Computed properties of NaLiFe2F6 (Amm2)

The starting structure is that of NaFeF3 (Cmcm), with 1/2 of the Na replaced by Li in one ordered arrangement.

Quantum ESPRESSO relaxed the cell in PBEsol, with PseudoDojo 0.4.1 norm-conserving PBEsol pseudopotentials, cutoffs of 90 Ry for the orbitals and 360 Ry for the density, and Gaussian smearing of 0.02 eV. A copy was also relaxed with the machine-learned potential PET-OMat-S.

Computing times, on virtual CPUs of a shared server
Method | k-points | One run
PBEsol (Quantum ESPRESSO) | 4×10×10 | 8.5 min on 16 CPUs
PET-OMat-S | n/a | under 1 s on 1 CPU
One run is the wall time to compute the 10-atom cell from scratch, at fixed geometry with those k-points, plus any analysis of its bands, orbitals and charges, which differs between methods.

A machine-learned potential finds that this structure, once disturbed, distorts and gains at least 19 meV per atom. PBEsol often misses the gap of magnetic compounds like this one. The spins were started parallel, and another order may lie lower.

The crystal is orthorhombic (Amm2). Its primitive cell in JSON:
{"lattice_angstrom": [[0.0, 0.0, -7.4314], [5.0878, 1.4108, 0.0], [5.0878, -1.4108, 0.0]], "species": ["Li", "F", "F", "F", "F", "F", "F", "Na", "Fe", "Fe"], "fractional": [[0.0, 0.2602, 0.2602], [0.5, 0.0749, 0.0749], [0.0, 0.9027, 0.9027], [0.1738, 0.6418, 0.6418], [0.3132, 0.3637, 0.3637], [0.8262, 0.6418, 0.6418], [0.6868, 0.3637, 0.3637], [0.5, 0.7482, 0.7482], [0.2437, 0.0016, 0.0016], [0.7563, 0.0016, 0.0016]]}

At 0 K, PET-OMat-S finds it unstable, with imaginary vibration at the zone centre (down to 142i cm⁻¹).

Formation energy (eV/atom): PBEsol gives −2.273
Spin moment per atom (μB): PBEsol gives 0.80
Volume per atom (Å³): PBEsol gives 10.67, PET-OMat-S gives 11.79

It has no band gap in PBEsol.